Relaxed structures: SiO2

In SiO2, a fraction x of the Si atoms was replaced by Sn. Every composition used one cell of 9 atoms with 3 of these sites, and the atoms and the lattice relaxed.

SiO2 (P3121), relaxed in PBE (VASP):
{"group": "P3_121", "cell": {"a": 5.029, "c": 5.518}, "sites": [["O", "6c", 0.161, 0.7461, 0.4629], ["Si", "3a", 0, 0.4774, "2/3"]]}

SnO2 (P3121), relaxed in PBE (VASP):
{"group": "P3_121", "cell": {"a": 5.464, "c": 6.382}, "sites": [["O", "6c", 0.071, 0.6812, 0.4159], ["Sn", "3a", 0, 0.4414, "2/3"]]}
